Cubic AgFeNiAl from first principles

This crystal was modelled from RuFeNiAl (F-43m; itself made from Co2FeSi by substitution) by replacing Ru by Ag.

Quantum ESPRESSO relaxed the cell in PBE, with GBRV 1.5 ultrasoft PBE pseudopotentials, cutoffs of 50 Ry for the orbitals and 400 Ry for the density, and Gaussian smearing of 0.1 eV. That geometry also served for PBEsol (GPAW) and all-electron LDA (FLEUR). A copy was also relaxed with the machine-learned potential PET-OMat-S.

Computing times, on virtual CPUs of a shared server
Method | k-points | One run
PBE (Quantum ESPRESSO) | 11×11×11 | 2.5 min on 4 CPUs
LDA (FLEUR) | 11×11×11 | not given
PET-OMat-S | n/a | under 1 s on 1 CPU
One run is the wall time to compute the 4-atom cell from scratch, at fixed geometry with those k-points, plus any analysis of its bands, orbitals and charges, which differs between methods.

The density of states is a broadened average over interpolated bands, and can be 20% or more from the value at the Fermi level itself. The orbitals' densities at the program's own Fermi level add up to more than the PBE density of states. Two such values in three are over 10% too low, and some by half. The Fermi velocity is from interpolated bands, which at times puts it 10 to 20% too low. The spins were started parallel, and another order may lie lower.

The crystal is cubic (F-43m). Its primitive cell in JSON:
{"lattice_angstrom": [[0.0, 3.7049, -2.139], [0.0, 3.7049, 2.139], [3.493, 2.4699, 0.0]], "species": ["Al", "Fe", "Ni", "Ag"], "fractional": [[0.5, 0.5, 0.5], [0.0, 0.0, 0.0], [0.25, 0.25, 0.25], [0.75, 0.75, 0.75]]}

Property | PBE | PET-OMat-S | PBEsol | LDA
Formation energy (eV/atom) | 0.002 | −0.007 | n/a | n/a
Spin moment per atom (μB) | 0.81 | n/a | 0.79 | 0.75
Volume per atom (Å³) | 13.84 | 13.77 | n/a | n/a
Bulk modulus (GPa) | n/a | 133 | n/a | n/a
Density of states at E_F (states/eV per atom) | 0.69 | n/a | 0.75 | 0.93
Mean Fermi velocity (10⁵ m/s) | 3.7 | n/a | 3.5 | 2.9

It has no band gap in PBE, and the states at the Fermi level are mainly Fe d and Ni d.

At 0 K, PET-OMat-S finds no imaginary vibration in a supercell of 32 atoms.